Relaxed structures: Ru3Co5Si8

One point defect at a time was put into Ru3Co5Si8: Co vacancy (next to 7 Si); Ru-on-Co antisite (next to 7 Si). The perfect cell has 32 atoms. Its lattice was held, and the atoms relaxed.

Ru3Co5Si8 (R3), spin-polarized, relaxed in r2SCAN:
{"group": "R3", "cell": {"a": 6.405, "c": 15.703}, "sites": [["Co", "3a", 0, 0, 0.0653], ["Co", "3a", 0, 0, 0.5725], ["Co", "9b", 0.0899, 0.4003, 0.9766], ["Ru", "9b", 0.0845, 0.4019, 0.4765], ["Si", "3a", 0, 0, 0.4184], ["Si", "3a", 0, 0, 0.923], ["Si", "9b", 0.0423, 0.767, 0.6892], ["Si", "9b", 0.0461, 0.7695, 0.1979]]}

A neutral Co vacancy (next to 7 Si) in Ru3Co5Si8 (R3), 32-atom cell, spin-polarized, relaxed in r2SCAN:
{"group": "R3", "cell": {"a": 6.405, "c": 31.406}, "sites": [["Co", "3a", 0, 0, 0.4682], ["Co", "3a", 0, 0, 0.7133], ["Co", "3a", 0, 0, 0.9687], ["Co", "9b", 0.0897, 0.6791, 0.5114], ["Co", "9b", 0.0971, 0.6858, 0.0115], ["Ru", "9b", 0.0838, 0.6813, 0.7617], ["Ru", "9b", 0.0849, 0.6833, 0.2619], ["Si", "3a", 0, 0, 0.0391], ["Si", "3a", 0, 0, 0.2856], ["Si", "3a", 0, 0, 0.5392], ["Si", "3a", 0, 0, 0.7904], ["Si", "9b", 0.0427, 0.4291, 0.5686], ["Si", "9b", 0.0433, 0.2736, 0.6549], ["Si", "9b", 0.0465, 0.2775, 0.4015], ["Si", "9b", 0.0465, 0.2773, 0.1559]]}

A neutral Co vacancy (next to 7 Si) in Ru3Co5Si8 (R3), 32-atom cell, spin-polarized, relaxed in PBEsol:
{"group": "R3", "cell": {"a": 6.389, "c": 31.276}, "sites": [["Co", "3a", 0, 0, 0.033], ["Co", "3a", 0, 0, 0.2866], ["Co", "3a", 0, 0, 0.5323], ["Co", "9b", 0.0102, 0.7505, 0.1549], ["Co", "9b", 0.025, 0.7589, 0.655], ["Ru", "9b", 0.0165, 0.7516, 0.9048], ["Ru", "9b", 0.0177, 0.7519, 0.4044], ["Si", "3a", 0, 0, 0.2089], ["Si", "3a", 0, 0, 0.461], ["Si", "3a", 0, 0, 0.7127], ["Si", "3a", 0, 0, 0.9617], ["Si", "9b", 0.0965, 0.3772, 0.7648], ["Si", "9b", 0.1002, 0.3921, 0.0114], ["Si", "9b", 0.1008, 0.3879, 0.5112], ["Si", "9b", 0.1039, 0.3908, 0.2659]]}

A neutral Ru-on-Co antisite (next to 7 Si) in Ru3Co5Si8 (R3), 32-atom cell, spin-polarized, relaxed in r2SCAN:
{"group": "R3", "cell": {"a": 6.405, "c": 31.406}, "sites": [["Co", "3a", 0, 0, 0.4685], ["Co", "3a", 0, 0, 0.7133], ["Co", "3a", 0, 0, 0.9677], ["Co", "9b", 0.091, 0.691, 0.0119], ["Co", "9b", 0.1024, 0.6917, 0.5112], ["Ru", "3a", 0, 0, 0.2135], ["Ru", "9b", 0.0838, 0.6819, 0.7613], ["Ru", "9b", 0.0844, 0.6781, 0.2625], ["Si", "3a", 0, 0, 0.0384], ["Si", "3a", 0, 0, 0.2922], ["Si", "3a", 0, 0, 0.5393], ["Si", "3a", 0, 0, 0.7891], ["Si", "9b", 0.0419, 0.2754, 0.6558], ["Si", "9b", 0.0435, 0.2755, 0.1542], ["Si", "9b", 0.0442, 0.2692, 0.9018], ["Si", "9b", 0.046, 0.2764, 0.4007]]}

A neutral Ru-on-Co antisite (next to 7 Si) in Ru3Co5Si8 (R3), 32-atom cell, spin-polarized, relaxed in PBEsol:
{"group": "R3", "cell": {"a": 6.389, "c": 31.276}, "sites": [["Co", "3a", 0, 0, 0.0325], ["Co", "3a", 0, 0, 0.2868], ["Co", "3a", 0, 0, 0.5336], ["Co", "9b", 0.0258, 0.7617, 0.1551], ["Co", "9b", 0.0271, 0.7609, 0.6548], ["Ru", "3a", 0, 0, 0.7858], ["Ru", "9b", 0.0134, 0.7532, 0.4045], ["Ru", "9b", 0.0175, 0.7517, 0.9049], ["Si", "3a", 0, 0, 0.2097], ["Si", "3a", 0, 0, 0.462], ["Si", "3a", 0, 0, 0.7075], ["Si", "3a", 0, 0, 0.9615], ["Si", "9b", 0.0967, 0.3865, 0.5122], ["Si", "9b", 0.1022, 0.3929, 0.0109], ["Si", "9b", 0.1033, 0.3903, 0.2658], ["Si", "9b", 0.1103, 0.4004, 0.7654]]}
